Relaxed structures: TaNbO5

Biaxial strain was applied to TaNbO5 in the (100) plane. Positive strain is tensile. Indices refer to the conventional cell of the ordered crystal (P2/m). The atoms and the rest of the lattice relaxed, so that the only stress is the imposed one.

TaNbO5 (P2/m), -1% biaxial strain in the (100) plane, relaxed in r2SCAN (VASP):
{"group": "P2/m", "cell": {"a": 6.264, "b": 3.75, "c": 7.267, "beta": 90.36}, "sites": [["Nb", "2m", 0.2763, 0, 0.6182], ["O", "1c", 0, 0, 0.5], ["O", "1d", 0.5, 0, 0], ["O", "2m", 0.1085, 0, 0.8593], ["O", "2m", 0.3876, 0, 0.3611], ["O", "2n", 0.1952, 0.5, 0.1612], ["O", "2n", 0.3078, 0.5, 0.6635], ["Ta", "2m", 0.2245, 0, 0.117]]}

TaNbO5 (P2/m), -1% biaxial strain in the (100) plane, relaxed in PBEsol (VASP):
{"group": "P2/m", "cell": {"a": 6.238, "b": 3.745, "c": 7.257, "beta": 90.3}, "sites": [["Nb", "2m", 0.2767, 0, 0.6189], ["O", "1c", 0, 0, 0.5], ["O", "1d", 0.5, 0, 0], ["O", "2m", 0.1089, 0, 0.8596], ["O", "2m", 0.3884, 0, 0.3614], ["O", "2n", 0.1944, 0.5, 0.1638], ["O", "2n", 0.3075, 0.5, 0.6643], ["Ta", "2m", 0.224, 0, 0.1182]]}

TaNbO5 (P2/m), -0.5% biaxial strain in the (100) plane, relaxed in r2SCAN (VASP):
{"group": "P2/m", "cell": {"a": 6.242, "b": 3.768, "c": 7.304, "beta": 90.4}, "sites": [["Nb", "2m", 0.2763, 0, 0.6189], ["O", "1c", 0, 0, 0.5], ["O", "1d", 0.5, 0, 0], ["O", "2m", 0.1085, 0, 0.8594], ["O", "2m", 0.3876, 0, 0.3612], ["O", "2n", 0.1975, 0.5, 0.1588], ["O", "2n", 0.3057, 0.5, 0.6614], ["Ta", "2m", 0.2246, 0, 0.1176]]}

TaNbO5 (P2/m), -0.5% biaxial strain in the (100) plane, relaxed in PBEsol (VASP):
{"group": "P2/m", "cell": {"a": 6.216, "b": 3.764, "c": 7.293, "beta": 90.33}, "sites": [["Nb", "2m", 0.2767, 0, 0.6196], ["O", "1c", 0, 0, 0.5], ["O", "1d", 0.5, 0, 0], ["O", "2m", 0.109, 0, 0.8597], ["O", "2m", 0.3883, 0, 0.3615], ["O", "2n", 0.1968, 0.5, 0.1613], ["O", "2n", 0.3053, 0.5, 0.6622], ["Ta", "2m", 0.2241, 0, 0.1187]]}

TaNbO5 (P2/m), +0.5% biaxial strain in the (100) plane, relaxed in r2SCAN (VASP):
{"group": "P2/m", "cell": {"a": 6.197, "b": 3.806, "c": 7.377, "beta": 90.46}, "sites": [["Nb", "2m", 0.2761, 0, 0.6204], ["O", "1c", 0, 0, 0.5], ["O", "1d", 0.5, 0, 0], ["O", "2m", 0.1085, 0, 0.8594], ["O", "2m", 0.3878, 0, 0.361], ["O", "2n", 0.202, 0.5, 0.1541], ["O", "2n", 0.3013, 0.5, 0.6572], ["Ta", "2m", 0.225, 0, 0.1189]]}

TaNbO5 (P2/m), +0.5% biaxial strain in the (100) plane, relaxed in PBEsol (VASP):
{"group": "P2/m", "cell": {"a": 6.173, "b": 3.802, "c": 7.367, "beta": 90.38}, "sites": [["Nb", "2m", 0.2765, 0, 0.6209], ["O", "1c", 0, 0, 0.5], ["O", "1d", 0.5, 0, 0], ["O", "2m", 0.1092, 0, 0.8599], ["O", "2m", 0.3882, 0, 0.3615], ["O", "2n", 0.2014, 0.5, 0.1564], ["O", "2n", 0.3008, 0.5, 0.6578], ["Ta", "2m", 0.2244, 0, 0.1199]]}

TaNbO5 (P2/m), +1% biaxial strain in the (100) plane, relaxed in r2SCAN (VASP):
{"group": "P2/m", "cell": {"a": 6.175, "b": 3.825, "c": 7.414, "beta": 90.48}, "sites": [["Nb", "2m", 0.2758, 0, 0.6213], ["O", "1c", 0, 0, 0.5], ["O", "1d", 0.5, 0, 0], ["O", "2m", 0.1085, 0, 0.8594], ["O", "2m", 0.3879, 0, 0.3609], ["O", "2n", 0.2041, 0.5, 0.1517], ["O", "2n", 0.2991, 0.5, 0.655], ["Ta", "2m", 0.2253, 0, 0.1197]]}

TaNbO5 (P2/m), +1% biaxial strain in the (100) plane, relaxed in PBEsol (VASP):
{"group": "P2/m", "cell": {"a": 6.152, "b": 3.821, "c": 7.403, "beta": 90.4}, "sites": [["Nb", "2m", 0.2763, 0, 0.6217], ["O", "1c", 0, 0, 0.5], ["O", "1d", 0.5, 0, 0], ["O", "2m", 0.1093, 0, 0.8599], ["O", "2m", 0.3883, 0, 0.3614], ["O", "2n", 0.2036, 0.5, 0.1541], ["O", "2n", 0.2986, 0.5, 0.6557], ["Ta", "2m", 0.2247, 0, 0.1206]]}

TaNbO5 (P2/m), +1% biaxial strain in the (100) plane, other dimensions held, relaxed in r2SCAN (VASP):
{"group": "P2/m", "cell": {"a": 6.22, "b": 3.825, "c": 7.414, "beta": 90.43}, "sites": [["Nb", "2m", 0.2756, 0, 0.6192], ["O", "1c", 0, 0, 0.5], ["O", "1d", 0.5, 0, 0], ["O", "2m", 0.1083, 0, 0.8589], ["O", "2m", 0.3877, 0, 0.3604], ["O", "2n", 0.2041, 0.5, 0.1507], ["O", "2n", 0.2993, 0.5, 0.6538], ["Ta", "2m", 0.2254, 0, 0.1178]]}

TaNbO5 (P2/m), +1% biaxial strain in the (100) plane, other dimensions held, relaxed in PBEsol (VASP):
{"group": "P2/m", "cell": {"a": 6.194, "b": 3.821, "c": 7.404, "beta": 90.36}, "sites": [["Nb", "2m", 0.2761, 0, 0.6197], ["O", "1c", 0, 0, 0.5], ["O", "1d", 0.5, 0, 0], ["O", "2m", 0.1091, 0, 0.8594], ["O", "2m", 0.3882, 0, 0.3608], ["O", "2n", 0.2035, 0.5, 0.153], ["O", "2n", 0.2988, 0.5, 0.6544], ["Ta", "2m", 0.2247, 0, 0.1188]]}
